Relaxed structures: BaNiSi

Films of BaNiSi with (100) faces were cut to different thicknesses. Each has the bulk's composition, and bare surfaces. Indices refer to the conventional cell of the ordered crystal (P4/nmm). The in-plane lattice was held at the bulk's, and all atoms relaxed.

BaNiSi (P4/nmm), relaxed in PBEsol (VASP):
{"group": "P4/nmm", "origin": 2, "cell": {"a": 4.005, "c": 9.63}, "sites": [["Ba", "2c", 0.25, 0.25, 0.7128], ["Ni", "2a", 0.25, 0.75, 0], ["Si", "2c", 0.25, 0.25, 0.1119]]}

The (100) surface of BaNiSi (P4/nmm), 4.0 Å film, relaxed in r2SCAN (VASP):
6
Lattice="4.0389 0 0 0 9.9748 0 0 0 14.9995" pbc="T T F"
Ba 2.019 2.359 6.448
Si 2.019 8.868 6.386
Ni 0 9.75 6.771
Ni 2.019 0.225 8.228
Si 0 1.107 8.614
Ba 0 7.616 8.551

The (100) surface of BaNiSi (P4/nmm), 4.0 Å film, relaxed in PBEsol (VASP):
6
Lattice="4.0051 0 0 0 9.6339 0 0 0 14.9995" pbc="T T F"
Si 2.003 8.507 6.385
Ba 2.003 2.313 6.452
Ni 0 9.42 6.769
Ni 2.003 0.214 8.231
Ba 0 7.321 8.548
Si 0 1.127 8.615

The (100) surface of BaNiSi (P4/nmm), 6.0 Å film, relaxed in r2SCAN (VASP):
9
Lattice="4.0389 0 0 0 9.9748 0 0 0 16.999" pbc="T T F"
Ba 2.019 2.429 6.182
Si 2.019 9.087 6.454
Ni 0 9.941 6.763
Ni 2.019 0.137 8.499
Si 0 1.327 8.499
Ba 0 7.238 8.499
Ni 0 9.941 10.236
Si 2.019 9.087 10.545
Ba 2.019 2.429 10.817

The (100) surface of BaNiSi (P4/nmm), 6.0 Å film, relaxed in PBEsol (VASP):
9
Lattice="4.0051 0 0 0 9.6339 0 0 0 16.999" pbc="T T F"
Ba 2.003 2.324 6.124
Si 2.003 8.707 6.494
Ni 0 9.624 6.772
Ni 2.003 0.178 8.499
Si 0 1.386 8.499
Ba 0 6.978 8.499
Ni 0 9.624 10.227
Si 2.003 8.707 10.505
Ba 2.003 2.324 10.875

The (100) surface of BaNiSi (P4/nmm), 8.0 Å film, relaxed in r2SCAN (VASP):
12
Lattice="4.0389 0 0 0 9.9748 0 0 0 18.9985" pbc="T T F"
Ba 2.019 2.499 6.32
Si 2.019 9.19 6.441
Ni 0 0.076 6.811
Ba 0 7.174 8.147
Ni 2.019 0.107 8.562
Si 0 1.279 8.665
Si 2.019 8.696 10.334
Ni 0 9.868 10.436
Ba 2.019 2.8 10.851
Ni 2.019 9.898 12.188
Si 0 0.785 12.558
Ba 0 7.476 12.679

The (100) surface of BaNiSi (P4/nmm), 8.0 Å film, relaxed in PBEsol (VASP):
12
Lattice="4.0051 0 0 0 9.6339 0 0 0 18.9985" pbc="T T F"
Ba 2.003 2.352 6.3
Si 2.003 8.739 6.481
Ni 0 0.013 6.828
Ba 0 6.87 8.223
Ni 2.003 0.09 8.564
Si 0 1.281 8.648
Si 2.003 8.352 10.35
Ni 0 9.544 10.434
Ba 2.003 2.764 10.775
Ni 2.003 9.621 12.17
Si 0 0.895 12.517
Ba 0 7.282 12.699

The (100) surface of BaNiSi (P4/nmm), 10.0 Å film, relaxed in r2SCAN (VASP):
15
Lattice="4.0389 0 0 0 9.9748 0 0 0 20.998" pbc="T T F"
Ba 2.019 2.379 6.252
Si 2.019 9.071 6.457
Ni 0 9.933 6.787
Ba 0 7.199 8.309
Ni 2.019 0.072 8.568
Si 0 1.211 8.602
Ba 2.019 3.005 10.499
Si 2.019 8.852 10.499
Ni 0 9.955 10.499
Ni 2.019 0.072 12.43
Si 0 1.211 12.396
Ba 0 7.199 12.689
Ni 0 9.933 14.211
Si 2.019 9.071 14.541
Ba 2.019 2.379 14.746

The (100) surface of BaNiSi (P4/nmm), 10.0 Å film, relaxed in PBEsol (VASP):
15
Lattice="4.0051 0 0 0 9.6339 0 0 0 20.998" pbc="T T F"
Ba 2.003 2.311 6.274
Si 2.003 8.701 6.501
Ni 0 9.601 6.819
Ba 0 6.916 8.34
Ni 2.003 0.078 8.596
Si 0 1.24 8.627
Ba 2.003 2.976 10.499
Si 2.003 8.473 10.499
Ni 0 9.611 10.499
Ni 2.003 0.078 12.402
Si 0 1.24 12.371
Ba 0 6.916 12.658
Ni 0 9.601 14.179
Si 2.003 8.701 14.497
Ba 2.003 2.311 14.724
